Cubic Ba2SbAsO6 from first principles

Ba2SbAsO6 was built from BaBiO3 (R-3) by replacing Bi by Sb, then replacing 50% of the Sb by As in an ordered pattern.

Structure relaxed by HSE06 in our DFT code. Relaxed separately: r2SCAN (our DFT code) and the machine-learned potential MACE-MPA-0+D3(BJ).

Computing times, on virtual CPUs of a shared AMD EPYC server
Method | k-points | One run
HSE06 (our DFT code) | 5×5×5 | 43 s on 2 CPUs
r2SCAN (our DFT code) | 5×5×5 | 21 s on 1 CPU
r2SCAN+rVV10 (our DFT code) | 5×5×5 | 11 s on 1 CPU
r2SCAN-L (VASP) | 5×5×5 | not given
DD-PBE0 (our DFT code) | 3×3×3 | 29 s on 1 CPU
MACE-MPA-0+D3(BJ) | n/a | under 1 s on 1 CPU
One run is the wall time to compute the 10-atom cell from scratch, at fixed geometry with those k-points, plus any analysis of its bands, orbitals and charges, which differs between methods. One run of DD-PBE0 (our DFT code) leaves out the run for its permittivity.

A machine-learned potential finds that this structure, once disturbed, distorts and gains at least 52 meV per atom. Spin-orbit coupling is left out of the properties listed below, though the crystal holds Sb.

Cubic, Fm-3m (No. 225), with a = 8.228 Å
O 24e (0, 0, 0.227)
Ba 8c (1/4, 1/4, 1/4)
As 4a (0, 0, 0)
Sb 4b (0, 0, 1/2)

Sb has 6 O at 2.25 Å; As has 6 O at 1.87 Å.

At 0 K, HSE06 finds it unstable, with imaginary vibration at the zone centre (down to 46i cm⁻¹), though PBEsol in our DFT code finds no imaginary vibration at the zone centre.

Band gap (eV): HSE06 gives 1.40, r2SCAN gives 0.76
Formation energy (eV/atom): HSE06 gives −1.922, r2SCAN gives −2.094, MACE-MPA-0+D3(BJ) gives −2.173
Volume per atom (Å³): HSE06 gives 13.92, r2SCAN gives 14.03, MACE-MPA-0+D3(BJ) gives 14.47
Bulk modulus (GPa): MACE-MPA-0+D3(BJ) gives 128
Harmonic-mean electron mass (m_e): r2SCAN gives 0.263

In HSE06 the gap is indirect. In Quantum ESPRESSO, PBEsol gives a band gap of 0.19 eV (while in our DFT code it gives 0.38 eV). Local-orbital PBEsol in the program CP2K disagrees on the band gap, giving 0.17 eV. LDA in the program VASP disagrees on the band gap, giving 0.31 eV.